Relaxed structures: Rb2LiCdF6

One point defect at a time was put into Rb2LiCdF6: Li-on-Cd antisite; F interstitial; Rb interstitial. The perfect cell has 40 atoms. Its lattice was held, and the atoms relaxed.

A neutral Li-on-Cd antisite in Rb2LiCdF6 (Fm-3m), 40-atom cell, relaxed in r2SCAN:
{"group": "Pm-3m", "cell": {"a": 8.396}, "sites": [["Cd", "3d", 0, 0, 0.5], ["F", "6e", 0, 0, 0.2468], ["F", "6f", 0.2459, 0.5, 0.5], ["F", "12h", 0, 0.2528, 0.5], ["Li", "1a", 0, 0, 0], ["Li", "1b", 0.5, 0.5, 0.5], ["Li", "3c", 0, 0.5, 0.5], ["Rb", "8g", 0.2573, 0.2573, 0.2573]]}

A neutral Li-on-Cd antisite in Rb2LiCdF6 (Fm-3m), 40-atom cell, relaxed in PBEsol:
{"group": "Pm-3m", "cell": {"a": 8.394}, "sites": [["Cd", "3d", 0, 0, 0.5], ["F", "6e", 0, 0, 0.2473], ["F", "6f", 0.2462, 0.5, 0.5], ["F", "12h", 0, 0.2525, 0.5], ["Li", "1a", 0, 0, 0], ["Li", "1b", 0.5, 0.5, 0.5], ["Li", "3c", 0, 0.5, 0.5], ["Rb", "8g", 0.2577, 0.2577, 0.2577]]}

A neutral F interstitial in Rb2LiCdF6 (Fm-3m), 40-atom cell, relaxed in r2SCAN:
41
Lattice="0 8.3958 0 0 0 8.3958 8.3958 0 0" pbc="T T T"
Li 0.008 0.004 -0.001
Li 4.211 4.233 0
F 6.241 4.232 0.001
Cd 8.394 4.255 0.004
F 0.001 6.403 0.001
Rb 6.371 2.127 1.998
Rb 2.033 2.177 1.961
F 0.023 0.026 2.069
F 4.193 4.199 2.074
Rb 2.096 6.315 2.056
Rb 6.314 6.306 2.067
F 4.245 8.383 2.083
F 0.004 4.239 2.152
Cd 8.304 0.019 4.196
F 2.089 0.059 4.192
F 3.357 1.22 4.186
F 4.741 2.184 4.198
F 8.371 2.153 4.197
F 2.081 4.082 4.197
Li 0.01 4.218 4.194
Cd 4.193 4.331 4.196
F 6.338 4.3 4.199
F 0.102 6.291 4.198
F 4.015 6.44 4.186
F 6.198 8.288 4.192
Li 4.457 8.123 4.32
F 0.006 4.238 6.248
F 0.023 0.025 6.322
F 4.194 4.205 6.317
Rb 2.089 6.305 6.337
Rb 6.334 6.291 6.337
F 4.25 8.373 6.288
Rb 6.38 2.137 6.396
Rb 2.031 2.18 6.424
F 2.061 0.027 8.385
Cd 4.219 0.012 8.388
F 6.374 0.018 8.388
F 0.007 2.086 8.395
F 4.204 2.168 8.384
F 2.157 4.252 8.395
F 4.211 6.257 8.389

A neutral F interstitial in Rb2LiCdF6 (Fm-3m), 40-atom cell, relaxed in PBEsol:
41
Lattice="0 8.3943 0 0 0 8.3943 8.3943 0 0" pbc="T T T"
Li 0.012 0 0
F 0.015 2.085 0
F 2.156 4.247 0
Li 4.205 4.231 0
F 6.244 4.224 0.001
Cd 0.002 4.251 0.004
F 0 6.396 0.001
Rb 6.375 2.123 1.972
Rb 2.031 2.175 1.961
Rb 2.09 6.317 2.048
F 0.019 0.025 2.075
F 0.004 4.232 2.149
F 4.188 4.202 2.081
Rb 6.317 6.297 2.05
F 4.25 8.36 2.075
Cd 8.3 0.014 4.196
F 2.063 0.186 4.192
F 3.41 1.275 4.188
F 8.289 2.146 4.197
F 4.848 2.203 4.198
F 2.082 4.044 4.197
Li 0.007 4.216 4.193
Cd 4.186 4.329 4.196
F 6.327 4.368 4.199
F 0.153 6.298 4.198
F 3.918 6.438 4.186
F 6.206 8.184 4.193
Li 4.443 8.115 4.296
F 0.006 4.233 6.25
F 0.021 0.024 6.316
F 4.188 4.208 6.31
Rb 2.084 6.306 6.344
F 4.255 8.35 6.296
Rb 6.383 2.134 6.422
Rb 2.028 2.179 6.424
Rb 6.336 6.285 6.352
F 2.063 0.026 8.384
Cd 4.218 0.005 8.387
F 6.373 0.018 8.387
F 4.201 2.159 8.383
F 4.21 6.251 8.388

A neutral Rb interstitial in Rb2LiCdF6 (Fm-3m), 40-atom cell, relaxed in r2SCAN:
{"group": "Cmmm", "cell": {"a": 11.873, "b": 11.873, "c": 8.396}, "sites": [["Cd", "4h", 0.237, 0.5, 0.5], ["Cd", "4i", 0, 0.2553, 0], ["F", "8n", 0, 0.2341, 0.2607], ["F", "8o", 0.2416, 0, 0.2445], ["F", "8p", 0.1262, 0.3828, 0], ["F", "8p", 0.1343, 0.1299, 0], ["F", "8q", 0.1089, 0.3776, 0.5], ["F", "8q", 0.1521, 0.1443, 0.5], ["Li", "4g", 0.2409, 0.5, 0], ["Li", "4j", 0, 0.2624, 0.5], ["Rb", "2d", 0, 0, 0.5], ["Rb", "4k", 0, 0, 0.1726], ["Rb", "4l", 0, 0.5, 0.2448], ["Rb", "8m", 0.25, 0.25, 0.2431]]}

A neutral Rb interstitial in Rb2LiCdF6 (Fm-3m), 40-atom cell, relaxed in PBEsol:
{"group": "Cmmm", "cell": {"a": 11.871, "b": 11.871, "c": 8.394}, "sites": [["Cd", "4h", 0.2378, 0.5, 0.5], ["Cd", "4i", 0, 0.2551, 0], ["F", "8n", 0, 0.2339, 0.2594], ["F", "8o", 0.2407, 0, 0.2451], ["F", "8p", 0.1257, 0.3828, 0], ["F", "8p", 0.1339, 0.1295, 0], ["F", "8q", 0.1089, 0.3782, 0.5], ["F", "8q", 0.1513, 0.1443, 0.5], ["Li", "4g", 0.2407, 0.5, 0], ["Li", "4j", 0, 0.2626, 0.5], ["Rb", "2d", 0, 0, 0.5], ["Rb", "4k", 0, 0, 0.1724], ["Rb", "4l", 0, 0.5, 0.2452], ["Rb", "8m", 0.25, 0.25, 0.2434]]}
